Relaxed structures: AgCu5Sn2

The amount of Au in AgCu5Sn2 was varied, by putting it in place of one Cu atom (site 1 of 3) in cells of 32, 16 and 8 atoms. In each cell the atoms and the lattice relaxed.

Au substituting for Cu (site 1 of 3) in AgCu5Sn2 (Amm2), 5% Au, relaxed in PBEsol:
32
Lattice="-4.3338 5.6561 -0.0256 4.3338 5.6561 -0.0256 0 0.0432 -9.6964" pbc="T T T"
Cu 0 1.367 -8.994
Cu 0 9.986 -8.991
Cu 0 4.232 -8.924
Cu 0 7.108 -8.921
Ag -2.13 5.672 -8.195
Ag 2.13 5.672 -8.195
Sn -2.174 8.503 -8.14
Sn 2.174 8.503 -8.14
Sn 0 0.097 -6.472
Cu 0 8.545 -6.492
Cu 0 2.853 -6.406
Sn 0 5.691 -6.384
Cu -2.142 4.153 -5.691
Cu 2.142 4.153 -5.691
Cu -2.163 7.225 -5.681
Cu 2.163 7.225 -5.681
Cu 0 7.293 -4.266
Cu 0 1.491 -4.179
Cu 0 4.122 -4.207
Au 0 10.026 -4.117
Ag -2.128 2.835 -3.289
Ag 2.128 2.835 -3.289
Sn -2.008 5.707 -3.235
Sn 2.008 5.707 -3.235
Sn 0 2.792 -1.538
Sn 0 8.454 -1.532
Cu 0 11.278 -1.515
Cu 0 5.623 -1.303
Cu -2.167 4.325 -0.818
Cu 2.167 4.325 -0.818
Cu -2.171 6.942 -0.812
Cu 2.171 6.942 -0.812

Au substituting for Cu (site 1 of 3) in AgCu5Sn2 (Amm2), 10% Au, relaxed in PBEsol:
16
Lattice="0 -5.7522 0.0212 4.3158 -2.8943 4.8819 -4.3158 2.8579 4.8607" pbc="T T T"
Cu 0 -4.475 0.631
Cu 0 -1.276 0.572
Sn 0 -5.698 3.334
Cu 0 -2.939 3.609
Cu -2.167 -4.213 4.078
Cu 2.167 -4.213 4.078
Cu -2.176 -1.594 4.054
Cu 2.176 -1.594 4.054
Cu 0 -4.355 5.724
Au 0 -1.356 5.719
Ag -2.186 -2.939 6.439
Ag 2.186 -2.939 6.439
Sn 2.357 -5.763 6.529
Sn -2.357 -0.01 6.508
Cu 0 -5.761 8.139
Sn 0 -2.935 8.224

Au substituting for Cu (site 1 of 3) in AgCu5Sn2 (Amm2), 20% Au, relaxed in PBEsol:
8
Lattice="4.3478 0 0 0 2.851 4.9347 0 -2.9197 4.9756" pbc="T T T"
Ag 2.174 -0.075 1.606
Sn 0 0.008 3.366
Cu 2.174 -1.626 4.113
Cu 2.174 1.529 4.138
Cu 0 1.47 5.628
Au 0 -1.473 5.719
Sn 2.174 0.005 6.659
Cu 0 -0.113 8.412
